Relaxed structures: LiMnO2

One point defect at a time was put into LiMnO2: Li vacancy; Mn vacancy; H interstitial. The perfect cell has 32 atoms. Its lattice was held, and the atoms relaxed.

LiMnO2 (Fddd), spin-polarized, relaxed in PBEsol (VASP):
{"group": "Fddd", "origin": 2, "cell": {"a": 7.895, "b": 7.957, "c": 9.173}, "sites": [["Li", "16d", 0, 0, 0.5], ["Mn", "16c", 0, 0, 0], ["O", "32h", 0.0095, 0.0097, 0.2526]]}

A neutral Li vacancy in LiMnO2 (Fddd), 32-atom cell, spin-polarized, relaxed in PBEsol (VASP):
31
Lattice="-2.8132 2.8132 4.5867 2.8132 -2.8132 4.5867 5.5828 5.5828 0" pbc="T T T"
Mn -0.005 1.401 1.147
Li 2.786 4.193 1.147
O 1.27 0.023 1.177
O 4.31 5.59 1.151
O -0.019 1.501 3.105
Li 1.401 -0.005 3.44
O 2.795 1.494 3.407
Mn -1.412 2.808 3.44
Mn 1.4 2.8 3.406
Mn 4.193 2.786 3.44
O 2.782 4.084 3.421
Li 1.379 5.599 3.44
O 5.603 1.488 3.459
Mn 6.986 2.772 3.474
O -0.019 4.083 3.458
O 5.59 4.078 3.473
Li 4.196 5.597 3.484
O 2.821 -1.512 3.775
O 1.532 -0.033 5.703
O 4.075 -0.018 5.729
Mn 2.757 1.398 5.718
O 1.509 2.812 5.72
O 4.081 2.773 5.742
Li -0.007 4.097 5.742
Mn 2.786 4.193 5.733
Li 5.579 4.288 5.725
O 1.491 5.612 5.725
O 4.063 5.573 5.746
Mn 2.815 6.987 5.748
Li 1.376 2.788 7.983
O 5.591 4.303 8.009

A neutral Mn vacancy in LiMnO2 (Fddd), 32-atom cell, spin-polarized, relaxed in PBEsol (VASP):
31
Lattice="-2.8132 2.8132 4.5867 2.8132 -2.8132 4.5867 5.5828 5.5828 0" pbc="T T T"
Mn -0.005 1.401 1.147
Li 2.786 4.193 1.147
O 1.28 -0.033 1.201
O 4.279 5.602 1.222
O 0.131 1.434 3.063
O 5.586 4.061 3.093
Mn 1.377 2.774 3.331
Li 1.401 -0.005 3.44
O 5.593 1.506 3.42
Mn 4.193 2.786 3.44
Li 1.379 5.599 3.44
Mn 7.009 2.798 3.549
O 2.792 4.066 3.46
Li 4.233 5.751 3.467
O 2.671 -1.445 3.817
O 2.799 1.511 3.787
O 2.642 7.036 3.783
Li -0.103 4.11 5.325
O 1.523 0.022 5.679
O 4.106 -0.03 5.658
Li -0.005 1.401 5.733
Mn 2.786 4.193 5.733
O 1.467 5.565 5.713
O 4.084 5.611 5.652
Mn 2.79 6.996 5.661
Mn 2.782 1.389 5.805
O 1.488 2.774 5.815
O 4.105 2.82 5.754
Li 5.675 4.275 6.141
O 2.93 1.349 7.683
Li 1.339 2.634 7.999

A neutral H interstitial in LiMnO2 (Fddd), 32-atom cell, spin-polarized, relaxed in PBEsol (VASP):
33
Lattice="-2.8132 2.8132 4.5867 2.8132 -2.8132 4.5867 5.5828 5.5828 0" pbc="T T T"
O 1.257 0.045 1.015
Li 1.507 0.013 2.969
O 2.798 1.514 3.312
Mn 1.42 2.816 3.345
Mn 4.188 2.811 3.34
O 2.785 4.105 3.297
O 5.57 4.096 3.338
Li 4.115 5.589 3.264
O 5.579 1.502 3.369
O 0.069 4.124 3.385
O 0.132 1.301 3.615
H 0.474 0.696 4.347
Mn 2.754 -1.372 5.474
Li -0.017 4.273 5.525
O 4.052 -0.008 5.623
Li 5.575 1.406 5.624
O 4.06 2.804 5.643
Mn 2.767 4.219 5.645
O 1.465 5.617 5.608
O 4.05 5.615 5.613
Mn 2.743 7.008 5.574
O 1.444 0.034 5.663
Mn 2.772 1.422 5.691
O 1.478 2.819 5.724
O 7.074 2.805 5.674
Li 5.541 4.181 5.728
Li -0.065 1.545 5.918
Mn 1.413 0.018 7.913
O -0.107 1.399 7.916
Li 1.404 2.844 7.938
Li 4.185 2.802 7.925
O 5.499 4.259 7.906
Mn 4.152 5.611 7.936
